Relaxed structures: Ag2CdI4

Biaxial strain was applied to Ag2CdI4 in the (100) plane. Positive strain is tensile. The atoms and the rest of the lattice relaxed, so that the only stress is the imposed one.

Ag2CdI4 (I-42m), relaxed in r2SCAN+D4 (our DFT code):
{"group": "I-42m", "cell": {"a": 6.432, "c": 12.636}, "sites": [["Ag", "4d", 0, 0.5, 0.25], ["Cd", "2a", 0, 0, 0], ["I", "8i", 0.2367, 0.2367, 0.6169]]}

Ag2CdI4 (I-42m), relaxed in OFR2 (VASP):
{"group": "I-42m", "cell": {"a": 6.367, "c": 12.505}, "sites": [["Ag", "4d", 0, 0.5, 0.25], ["Cd", "2a", 0, 0, 0], ["I", "8i", 0.2346, 0.2346, 0.6171]]}

Ag2CdI4 (I-42m), relaxed in HISS (our DFT code):
{"group": "I-42m", "cell": {"a": 6.578, "c": 12.719}, "sites": [["Ag", "4d", 0, 0.5, 0.25], ["Cd", "2a", 0, 0, 0], ["I", "8i", 0.2467, 0.2467, 0.6194]]}

Ag2CdI4 (I-42m), relaxed in vdW-DF-cx (SIESTA):
{"group": "I-42m", "cell": {"a": 6.288, "c": 12.393}, "sites": [["Ag", "4d", 0, 0.5, 0.25], ["Cd", "2a", 0, 0, 0], ["I", "8i", 0.2248, 0.2248, 0.6124]]}

Ag2CdI4 (I-42m), -2.4% biaxial strain in the (100) plane, relaxed in r2SCAN (our DFT code):
{"group": "I222", "cell": {"a": 6.36, "b": 6.727, "c": 12.405}, "sites": [["Ag", "4j", 0, 0.5, 0.2475], ["Cd", "2a", 0, 0, 0], ["I", "8k", 0.2372, 0.2422, 0.3823]]}

Ag2CdI4 (I-42m), -2.4% biaxial strain in the (100) plane, relaxed in PBEsol (our DFT code):
{"group": "I222", "cell": {"a": 6.216, "b": 6.564, "c": 12.163}, "sites": [["Ag", "4j", 0, 0.5, 0.2482], ["Cd", "2a", 0, 0, 0], ["I", "8k", 0.2317, 0.2364, 0.383]]}

Ag2CdI4 (I-42m), -2.4% biaxial strain in the (100) plane, relaxed in OFR2 (VASP):
{"group": "I222", "cell": {"a": 6.215, "b": 6.586, "c": 12.201}, "sites": [["Ag", "4j", 0, 0.5, 0.2482], ["Cd", "2a", 0, 0, 0], ["I", "8k", 0.2312, 0.2358, 0.3838]]}

Ag2CdI4 (I-42m), -2.4% biaxial strain in the (100) plane, relaxed in HISS (our DFT code):
{"group": "I222", "cell": {"a": 6.423, "b": 6.77, "c": 12.415}, "sites": [["Ag", "4j", 0, 0.5, 0.2466], ["Cd", "2a", 0, 0, 0], ["I", "8k", 0.2416, 0.2474, 0.3817]]}

Ag2CdI4 (I-42m), -2.4% biaxial strain in the (100) plane, relaxed in HSE06 (our DFT code):
{"group": "I222", "cell": {"a": 6.46, "b": 6.811, "c": 12.471}, "sites": [["Ag", "4j", 0, 0.5, 0.2467], ["Cd", "2a", 0, 0, 0], ["I", "8k", 0.2428, 0.2483, 0.3806]]}

Ag2CdI4 (I-42m), -2.4% biaxial strain in the (100) plane, relaxed in vdW-DF-cx (SIESTA):
{"group": "I222", "cell": {"a": 6.138, "b": 6.516, "c": 12.091}, "sites": [["Ag", "4j", 0, 0.5, 0.2505], ["Cd", "2a", 0, 0, 0], ["I", "8k", 0.2231, 0.2255, 0.3882]]}

Ag2CdI4 (I-42m), -1.2% biaxial strain in the (100) plane, relaxed in r2SCAN (our DFT code):
{"group": "I222", "cell": {"a": 6.438, "b": 6.621, "c": 12.558}, "sites": [["Ag", "4j", 0, 0.5, 0.2488], ["Cd", "2a", 0, 0, 0], ["I", "8k", 0.2392, 0.2416, 0.3819]]}

Ag2CdI4 (I-42m), -1.2% biaxial strain in the (100) plane, relaxed in PBEsol (our DFT code):
{"group": "I222", "cell": {"a": 6.293, "b": 6.467, "c": 12.313}, "sites": [["Ag", "4j", 0, 0.5, 0.249], ["Cd", "2a", 0, 0, 0], ["I", "8k", 0.2337, 0.2362, 0.3825]]}

Ag2CdI4 (I-42m), -1.2% biaxial strain in the (100) plane, relaxed in OFR2 (VASP):
{"group": "I222", "cell": {"a": 6.292, "b": 6.478, "c": 12.351}, "sites": [["Ag", "4j", 0, 0.5, 0.249], ["Cd", "2a", 0, 0, 0], ["I", "8k", 0.2328, 0.2353, 0.3834]]}

Ag2CdI4 (I-42m), -1.2% biaxial strain in the (100) plane, relaxed in HISS (our DFT code):
{"group": "I222", "cell": {"a": 6.502, "b": 6.671, "c": 12.567}, "sites": [["Ag", "4j", 0, 0.5, 0.2482], ["Cd", "2a", 0, 0, 0], ["I", "8k", 0.244, 0.247, 0.3813]]}

Ag2CdI4 (I-42m), -1.2% biaxial strain in the (100) plane, relaxed in HSE06 (our DFT code):
{"group": "I222", "cell": {"a": 6.54, "b": 6.716, "c": 12.624}, "sites": [["Ag", "4j", 0, 0.5, 0.2484], ["Cd", "2a", 0, 0, 0], ["I", "8k", 0.2454, 0.2481, 0.38]]}

Ag2CdI4 (I-42m), -1.2% biaxial strain in the (100) plane, relaxed in vdW-DF-cx (SIESTA):
{"group": "I222", "cell": {"a": 6.213, "b": 6.404, "c": 12.24}, "sites": [["Ag", "4j", 0, 0.5, 0.2503], ["Cd", "2a", 0, 0, 0], ["I", "8k", 0.224, 0.2252, 0.3879]]}

Ag2CdI4 (I-42m), +1.2% biaxial strain in the (100) plane, relaxed in r2SCAN (our DFT code):
{"group": "I222", "cell": {"a": 6.41, "b": 6.595, "c": 12.863}, "sites": [["Ag", "4j", 0, 0.5, 0.2488], ["Cd", "2a", 0, 0, 0], ["I", "8k", 0.2408, 0.2433, 0.6191]]}

Ag2CdI4 (I-42m), +1.2% biaxial strain in the (100) plane, relaxed in PBEsol (our DFT code):
{"group": "I222", "cell": {"a": 6.273, "b": 6.446, "c": 12.612}, "sites": [["Ag", "4j", 0, 0.5, 0.2489], ["Cd", "2a", 0, 0, 0], ["I", "8k", 0.2358, 0.2384, 0.6189]]}

Ag2CdI4 (I-42m), +1.2% biaxial strain in the (100) plane, relaxed in OFR2 (VASP):
{"group": "I222", "cell": {"a": 6.263, "b": 6.444, "c": 12.651}, "sites": [["Ag", "4j", 0, 0.5, 0.2492], ["Cd", "2a", 0, 0, 0], ["I", "8k", 0.2343, 0.2365, 0.6176]]}

Ag2CdI4 (I-42m), +1.2% biaxial strain in the (100) plane, relaxed in HISS (our DFT code):
{"group": "I222", "cell": {"a": 6.485, "b": 6.66, "c": 12.873}, "sites": [["Ag", "4j", 0, 0.5, 0.2483], ["Cd", "2a", 0, 0, 0], ["I", "8k", 0.2467, 0.2496, 0.6202]]}

Ag2CdI4 (I-42m), +1.2% biaxial strain in the (100) plane, relaxed in HSE06 (our DFT code):
{"group": "I222", "cell": {"a": 6.522, "b": 6.699, "c": 12.931}, "sites": [["Ag", "4j", 0, 0.5, 0.2484], ["Cd", "2a", 0, 0, 0], ["I", "8k", 0.2477, 0.2504, 0.6213]]}

Ag2CdI4 (I-42m), +1.2% biaxial strain in the (100) plane, relaxed in vdW-DF-cx (SIESTA):
{"group": "I222", "cell": {"a": 6.171, "b": 6.364, "c": 12.537}, "sites": [["Ag", "4j", 0, 0.5, 0.2502], ["Cd", "2a", 0, 0, 0], ["I", "8k", 0.2243, 0.2257, 0.6128]]}

Ag2CdI4 (I-42m), +2.4% biaxial strain in the (100) plane, relaxed in r2SCAN (our DFT code):
{"group": "I222", "cell": {"a": 6.302, "b": 6.673, "c": 13.015}, "sites": [["Ag", "4j", 0, 0.5, 0.2475], ["Cd", "2a", 0, 0, 0], ["I", "8k", 0.2403, 0.2456, 0.6198]]}

Ag2CdI4 (I-42m), +2.4% biaxial strain in the (100) plane, relaxed in PBEsol (our DFT code):
{"group": "I222", "cell": {"a": 6.175, "b": 6.522, "c": 12.762}, "sites": [["Ag", "4j", 0, 0.5, 0.2478], ["Cd", "2a", 0, 0, 0], ["I", "8k", 0.2356, 0.2409, 0.6196]]}

Ag2CdI4 (I-42m), +2.4% biaxial strain in the (100) plane, relaxed in r2SCAN+D4 (our DFT code):
{"group": "I222", "cell": {"a": 6.209, "b": 6.588, "c": 12.939}, "sites": [["Ag", "4j", 0, 0.5, 0.2479], ["Cd", "2a", 0, 0, 0], ["I", "8k", 0.2354, 0.2406, 0.6179]]}

Ag2CdI4 (I-42m), +2.4% biaxial strain in the (100) plane, relaxed in OFR2 (VASP):
{"group": "I222", "cell": {"a": 6.149, "b": 6.521, "c": 12.801}, "sites": [["Ag", "4j", 0, 0.5, 0.2479], ["Cd", "2a", 0, 0, 0], ["I", "8k", 0.2334, 0.2387, 0.6182]]}

Ag2CdI4 (I-42m), +2.4% biaxial strain in the (100) plane, relaxed in HISS (our DFT code):
{"group": "I222", "cell": {"a": 6.382, "b": 6.739, "c": 13.025}, "sites": [["Ag", "4j", 0, 0.5, 0.2467], ["Cd", "2a", 0, 0, 0], ["I", "8k", 0.2464, 0.2521, 0.6208]]}

Ag2CdI4 (I-42m), +2.4% biaxial strain in the (100) plane, relaxed in HSE06 (our DFT code):
{"group": "I222", "cell": {"a": 6.42, "b": 6.778, "c": 13.084}, "sites": [["Ag", "4j", 0, 0.5, 0.2468], ["Cd", "2a", 0, 0, 0], ["I", "8k", 0.2475, 0.2529, 0.6219]]}

Ag2CdI4 (I-42m), +2.4% biaxial strain in the (100) plane, relaxed in vdW-DF-cx (SIESTA):
{"group": "I222", "cell": {"a": 6.049, "b": 6.44, "c": 12.686}, "sites": [["Ag", "4j", 0, 0.5, 0.2501], ["Cd", "2a", 0, 0, 0], ["I", "8k", 0.2236, 0.227, 0.6132]]}

Ag2CdI4 (I-42m), +2.4% biaxial strain in the (100) plane, other dimensions held, relaxed in r2SCAN (our DFT code):
{"group": "I222", "cell": {"a": 6.516, "b": 6.673, "c": 13.015}, "sites": [["Ag", "4j", 0, 0.5, 0.2487], ["Cd", "2a", 0, 0, 0], ["I", "8k", 0.2471, 0.2493, 0.6217]]}

Ag2CdI4 (I-42m), +2.4% biaxial strain in the (100) plane, other dimensions held, relaxed in PBEsol (our DFT code):
{"group": "I222", "cell": {"a": 6.369, "b": 6.522, "c": 12.762}, "sites": [["Ag", "4j", 0, 0.5, 0.2488], ["Cd", "2a", 0, 0, 0], ["I", "8k", 0.2422, 0.2446, 0.6216]]}

Ag2CdI4 (I-42m), +2.4% biaxial strain in the (100) plane, other dimensions held, relaxed in OFR2 (VASP):
{"group": "I222", "cell": {"a": 6.368, "b": 6.521, "c": 12.801}, "sites": [["Ag", "4j", 0, 0.5, 0.2489], ["Cd", "2a", 0, 0, 0], ["I", "8k", 0.2403, 0.2426, 0.6201]]}

Ag2CdI4 (I-42m), +2.4% biaxial strain in the (100) plane, other dimensions held, relaxed in HISS (our DFT code):
{"group": "I222", "cell": {"a": 6.581, "b": 6.739, "c": 13.025}, "sites": [["Ag", "4j", 0, 0.5, 0.2484], ["Cd", "2a", 0, 0, 0], ["I", "8k", 0.2468, 0.2444, 0.1229]]}

Ag2CdI4 (I-42m), +2.4% biaxial strain in the (100) plane, other dimensions held, relaxed in HSE06 (our DFT code):
{"group": "I222", "cell": {"a": 6.619, "b": 6.778, "c": 13.084}, "sites": [["Ag", "4j", 0, 0.5, 0.2485], ["Cd", "2a", 0, 0, 0], ["I", "8k", 0.2459, 0.2437, 0.1238]]}

Ag2CdI4 (I-42m), +2.4% biaxial strain in the (100) plane, other dimensions held, relaxed in vdW-DF-cx (SIESTA):
{"group": "I222", "cell": {"a": 6.289, "b": 6.44, "c": 12.686}, "sites": [["Ag", "4j", 0, 0.5, 0.2495], ["Cd", "2a", 0, 0, 0], ["I", "8k", 0.2295, 0.2314, 0.6148]]}
